Relaxed structures: WSiC2

In strained WSiC2, one C atom in 16 (next to 4 Si) was replaced by N, P or As. All runs used one cell of 32 atoms, in which the atoms and the lattice normal to the strained plane relaxed.

N substituting for C (next to 4 Si) in WSiC2 (P3m1), under -0.5% of biaxial strain in the (0001) plane (on the ordered crystal's own axes), 1 in 16, relaxed in PBEsol (VASP):
{"group": "P3m1", "cell": {"a": 6.153, "c": 11.141}, "sites": [["C", "1a", 0, 0, 0.9882], ["C", "1b", "1/3", "2/3", 0.2684], ["C", "1c", "2/3", "1/3", 0.725], ["C", "3d", 0.1656, 0.3312, 0.7188], ["C", "3d", 0.334, 0.167, 0.2719], ["C", "3d", 0.5009, 0.0018, 0.4957], ["C", "3d", 0.5036, 0.0071, 0.9945], ["N", "1a", 0, 0, 0.4957], ["Si", "1a", 0, 0, 0.3174], ["Si", "1c", "2/3", "1/3", 0.5548], ["Si", "3d", 0.0006, 0.5003, 0.323], ["Si", "3d", 0.1682, 0.3364, 0.5521], ["W", "1a", 0, 0, 0.8102], ["W", "1b", "1/3", "2/3", 0.0776], ["W", "3d", 0.006, 0.503, 0.814], ["W", "3d", 0.3271, 0.1635, 0.0815]]}

P substituting for C (next to 4 Si) in WSiC2 (P3m1), under -0.5% of biaxial strain in the (0001) plane (on the ordered crystal's own axes), 1 in 16, relaxed in PBEsol (VASP):
{"group": "P3m1", "cell": {"a": 6.153, "c": 11.293}, "sites": [["C", "1a", 0, 0, 0.9765], ["C", "1b", "1/3", "2/3", 0.2718], ["C", "1c", "2/3", "1/3", 0.7167], ["C", "3d", 0.0065, 0.5032, 0.9976], ["C", "3d", 0.1759, 0.3519, 0.7287], ["C", "3d", 0.3449, 0.1724, 0.2654], ["C", "3d", 0.5002, 0.0005, 0.4968], ["P", "1a", 0, 0, 0.4854], ["Si", "1a", 0, 0, 0.2781], ["Si", "1c", "2/3", "1/3", 0.552], ["Si", "3d", 0.0022, 0.5011, 0.3256], ["Si", "3d", 0.1822, 0.3643, 0.5632], ["W", "1a", 0, 0, 0.8028], ["W", "1b", "1/3", "2/3", 0.0844], ["W", "3d", 0.322, 0.161, 0.0775], ["W", "3d", 0.5089, 0.0178, 0.82]]}

As substituting for C (next to 4 Si) in WSiC2 (P3m1), under -0.5% of biaxial strain in the (0001) plane (on the ordered crystal's own axes), 1 in 16, relaxed in PBEsol (VASP):
{"group": "P3m1", "cell": {"a": 6.153, "c": 11.327}, "sites": [["As", "1a", 0, 0, 0.4806], ["C", "1a", 0, 0, 0.9759], ["C", "1b", "1/3", "2/3", 0.2725], ["C", "1c", "2/3", "1/3", 0.7173], ["C", "3d", 0.0087, 0.5043, 0.9976], ["C", "3d", 0.177, 0.354, 0.73], ["C", "3d", 0.3471, 0.1735, 0.2647], ["C", "3d", 0.5002, 0.0005, 0.4976], ["Si", "1a", 0, 0, 0.266], ["Si", "1c", "2/3", "1/3", 0.5529], ["Si", "3d", 0.0026, 0.5013, 0.3264], ["Si", "3d", 0.1848, 0.3696, 0.5655], ["W", "1a", 0, 0, 0.8027], ["W", "1b", "1/3", "2/3", 0.0853], ["W", "3d", 0.3232, 0.1616, 0.077], ["W", "3d", 0.5092, 0.0184, 0.8208]]}
